Relaxed structures: LiBGeO4

Films of LiBGeO4 with (100) faces were cut to different thicknesses. Each has the bulk's composition, and bare surfaces. The in-plane lattice was held at the bulk's, and all atoms relaxed.

The (100) surface of LiBGeO4 (I-4), 4.5 Å film, relaxed in PBEsol:
14
Lattice="4.5099 0 0 0 6.8992 0 0 0 17.1706" pbc="T T F"
O 1.866 1.805 6.5
O 4.187 2.738 6.731
B 0.852 2.339 7.229
Li 1.83 6.895 7.187
Ge 2.986 2.271 7.967
O 3.435 0.477 8.221
O 1.226 2.448 8.598
O 1.029 5.897 8.572
O 3.33 3.927 8.95
Ge 3.779 5.721 9.204
B 1.403 5.789 9.941
Li 0.425 3.445 9.983
O 2.578 6.188 10.439
O 0.389 5.254 10.67

The (100) surface of LiBGeO4 (I-4), 6.8 Å film, relaxed in PBEsol:
21
Lattice="4.5099 0 0 0 6.8992 0 0 0 19.4256" pbc="T T F"
O 1.562 1.604 7.096
O 3.983 2.792 7.142
B 0.196 1.667 7.336
Li 2.25 6.617 7.591
O 4.01 0.58 7.906
Ge 2.563 2.638 8.291
O 2.696 4.422 8.564
O 1.19 6.079 9.161
O 1.121 2.157 9.5
Ge 0 0.455 9.713
Li 0 4.457 9.713
B 2.255 5.242 9.713
O 3.388 2.157 9.926
O 3.32 6.079 10.265
O 1.814 4.422 10.861
Ge 1.947 2.638 11.135
O 0.5 0.58 11.52
Li 2.259 6.617 11.835
B 4.314 1.667 12.09
O 2.948 1.604 12.329
O 0.527 2.792 12.284

The (100) surface of LiBGeO4 (I-4), 9.0 Å film, relaxed in PBEsol:
28
Lattice="4.5099 0 0 0 6.8992 0 0 0 21.6806" pbc="T T F"
O 3.784 2.636 6.758
O 1.383 1.454 6.857
Li 2.289 6.822 7.418
B 0.199 1.881 7.565
Ge 2.371 2.772 7.788
O 3.838 0.828 8.276
O 0.819 2.702 8.653
O 2.973 4.229 8.722
O 1.356 5.959 8.906
B 2.27 5.086 9.671
Ge 0.052 6.874 9.665
Li 4.425 3.661 9.92
O 3.291 5.903 10.414
O 1.501 4.387 10.721
O 0.754 0.937 10.96
O 3.474 2.454 11.267
Li 2.34 0.211 11.761
B 4.495 1.636 12.009
Ge 2.203 3.424 12.016
O 0.899 2.509 12.775
O 3.791 0.779 12.958
O 1.436 6.152 13.028
O 2.927 4.277 13.404
Ge 4.394 6.222 13.893
B 2.056 5.33 14.115
Li 4.476 3.373 14.263
O 0.872 4.904 14.824
O 2.981 6.086 14.922

The (100) surface of LiBGeO4 (I-4), 11.3 Å film, relaxed in PBEsol:
35
Lattice="4.5099 0 0 0 6.8992 0 0 0 23.9355" pbc="T T F"
O 3.81 2.644 6.783
O 1.399 1.464 6.868
Li 2.305 6.826 7.424
B 0.216 1.882 7.59
Ge 2.386 2.771 7.798
O 3.849 0.837 8.296
O 0.847 2.68 8.694
O 2.969 4.253 8.693
O 1.358 5.98 8.9
B 2.279 5.108 9.652
Ge 0.065 6.892 9.687
Li 4.448 3.749 9.878
O 3.308 5.894 10.398
O 1.513 4.431 10.723
O 0.795 0.857 11.038
O 3.561 2.519 11.19
B 0 1.686 11.968
Ge 2.255 3.418 11.968
Li 2.255 6.677 11.968
O 0.949 2.519 12.746
O 3.715 0.857 12.897
O 2.997 4.431 13.213
O 1.202 5.894 13.537
Li 0.062 3.749 14.058
Ge 4.445 6.892 14.249
B 2.231 5.108 14.284
O 3.152 5.98 15.036
O 3.663 2.68 15.242
O 1.541 4.253 15.242
O 0.661 0.837 15.64
Ge 2.124 2.771 16.137
B 4.294 1.882 16.345
Li 2.205 6.826 16.511
O 3.111 1.464 17.067
O 0.7 2.644 17.152
